Cd4MgHgSe4Te2 (Pmm2)

Cd4MgHgSe4Te2 was built from Cd2HgSe2Te (Imm2; itself made from CdSe by substitution) by making a 1 + 1 superlattice of Hg and Mg (010) planes ({100} on the underlying tetragonal axes).

Method
The geometry is from HSE06 (our DFT code, 420 eV cutoff) under symmetry constraints. Single-point runs followed with G0W0@HSE06 (VASP). Values from r2SCAN (our DFT code) follow a separate relaxation.

Computing times, on virtual CPUs of a shared AMD EPYC server
Method | k-points | One run
HSE06 (our DFT code) | 6×6×2 | 96 s on 8 CPUs
HSE06 (VASP) | 4×4×1 | not given
r2SCAN (our DFT code) | 6×6×2 | 3.4 min on 1 CPU
MS2 (VASP) | 6×6×2 | not given
TPSSh (VASP) | 3×3×1 | not given
G0W0@HSE06 (VASP) | 2×2×1 | not given
evGW0@PBEsol (VASP) | 2×2×1 | not given
One run is the wall time to compute the 12-atom cell from scratch, at fixed geometry with those k-points, plus any analysis of its bands, orbitals and charges, which differs between methods. Semilocal runs correct the energies, forces and stresses of HSE06 (VASP) for a coarse k-mesh, and a single run's time leaves them out.

The G0W0@HSE06 gap is rough, as its basis and k-mesh aren't fully converged. Spin-orbit coupling is left out of the properties listed below, though the crystal holds Hg and Te.

Structure
Orthorhombic, Pmm2 (No. 25), with a = 4.437 Å, b = 4.442 Å, c = 18.686 Å
Se 1c (1/2, 0, 0.7496), 1b (0, 1/2, 0.2556), 1c (1/2, 0, 0.4150), 1b (0, 1/2, 0.9097)
Cd 1a (0, 0, 0.9899), 1d (1/2, 1/2, 0.4952), 1a (0, 0, 0.3353), 1d (1/2, 1/2, 0.8298)
Te 1c (1/2, 0, 0.0821), 1b (0, 1/2, 0.5876)
Mg 1a (0, 0, 0.6762)
Hg 1d (1/2, 1/2, 0.1740)

Properties
Property | HSE06 | G0W0@HSE06 | r2SCAN
Band gap (eV) | 1.12 | 1.26 | 0.74
Formation energy (eV/atom) | −0.724 | n/a | −0.709
Volume per atom (Å³) | 30.69 | n/a | 30.62
Harmonic-mean electron mass (m_e) | 0.107 | n/a | 0.093

In HSE06 the gap is direct in this ordered cell; the valence edge is mainly Te p and Se p. The self-consistent evGW0@PBEsol in the program VASP gives a band gap of 0.85 eV. LDA in the program GPAW disagrees on the band gap, giving 0.14 eV. PBEsol in our DFT code disagrees on the band gap, giving 0.28 eV.

Stability
At 0 K, the machine-learned potential PET-MAD-S 1.6 finds no imaginary vibration in a supercell of 48 atoms.